Relaxed structures: TiCu3

In TiCu3, every Ti atom was replaced by Nb, Mo or Ta. Each began in the structure of TiCu3, and the atoms and the lattice relaxed within its symmetry.

TiCu3 (Fm-3m), unstable to distortion according to a learned potential, relaxed in PBEsol (GPAW):
{"group": "Fm-3m", "cell": {"a": 5.852}, "sites": [["Cu", "4b", 0, 0, 0.5], ["Cu", "8c", 0.25, 0.25, 0.25], ["Ti", "4a", 0, 0, 0]]}

TiCu3 (Fm-3m), unstable to distortion according to a learned potential, relaxed in AM05 (VASP):
{"group": "Fm-3m", "cell": {"a": 5.839}, "sites": [["Cu", "4b", 0, 0, 0.5], ["Cu", "8c", 0.25, 0.25, 0.25], ["Ti", "4a", 0, 0, 0]]}

TiCu3 (Fm-3m), unstable to distortion according to a learned potential, relaxed in TM (VASP):
{"group": "Fm-3m", "cell": {"a": 5.835}, "sites": [["Cu", "4b", 0, 0, 0.5], ["Cu", "8c", 0.25, 0.25, 0.25], ["Ti", "4a", 0, 0, 0]]}

NbCu3 (Fm-3m), relaxed in PBEsol (GPAW):
{"group": "Fm-3m", "cell": {"a": 5.925}, "sites": [["Cu", "4b", 0, 0, 0.5], ["Cu", "8c", 0.25, 0.25, 0.25], ["Nb", "4a", 0, 0, 0]]}

NbCu3 (Fm-3m), relaxed in TM (VASP):
{"group": "Fm-3m", "cell": {"a": 5.925}, "sites": [["Cu", "4b", 0, 0, 0.5], ["Cu", "8c", 0.25, 0.25, 0.25], ["Nb", "4a", 0, 0, 0]]}

MoCu3 (Fm-3m), relaxed in r2SCAN (VASP):
{"group": "Fm-3m", "cell": {"a": 5.865}, "sites": [["Cu", "4b", 0, 0, 0.5], ["Cu", "8c", 0.25, 0.25, 0.25], ["Mo", "4a", 0, 0, 0]]}

MoCu3 (Fm-3m), relaxed in TM (VASP):
{"group": "Fm-3m", "cell": {"a": 5.837}, "sites": [["Cu", "4b", 0, 0, 0.5], ["Cu", "8c", 0.25, 0.25, 0.25], ["Mo", "4a", 0, 0, 0]]}

TaCu3 (Fm-3m), relaxed in PBEsol (GPAW):
{"group": "Fm-3m", "cell": {"a": 5.921}, "sites": [["Cu", "4b", 0, 0, 0.5], ["Cu", "8c", 0.25, 0.25, 0.25], ["Ta", "4a", 0, 0, 0]]}

TaCu3 (Fm-3m), relaxed in AM05 (VASP):
{"group": "Fm-3m", "cell": {"a": 5.904}, "sites": [["Cu", "4b", 0, 0, 0.5], ["Cu", "8c", 0.25, 0.25, 0.25], ["Ta", "4a", 0, 0, 0]]}

TaCu3 (Fm-3m), relaxed in TM (VASP):
{"group": "Fm-3m", "cell": {"a": 5.907}, "sites": [["Cu", "4b", 0, 0, 0.5], ["Cu", "8c", 0.25, 0.25, 0.25], ["Ta", "4a", 0, 0, 0]]}

MoCu3 (Fm-3m), held on the lattice of TiCu3, relaxed in r2SCAN (VASP):
{"group": "Fm-3m", "cell": {"a": 5.871}, "sites": [["Cu", "4b", 0, 0, 0.5], ["Cu", "8c", 0.25, 0.25, 0.25], ["Mo", "4a", 0, 0, 0]]}

MoCu3 (Fm-3m), held on the lattice of TiCu3, relaxed in PBEsol (GPAW):
{"group": "Fm-3m", "cell": {"a": 5.852}, "sites": [["Cu", "4b", 0, 0, 0.5], ["Cu", "8c", 0.25, 0.25, 0.25], ["Mo", "4a", 0, 0, 0]]}

MoCu3 (Fm-3m), held on the lattice of TiCu3, relaxed in TM (VASP):
{"group": "Fm-3m", "cell": {"a": 5.835}, "sites": [["Cu", "4b", 0, 0, 0.5], ["Cu", "8c", 0.25, 0.25, 0.25], ["Mo", "4a", 0, 0, 0]]}
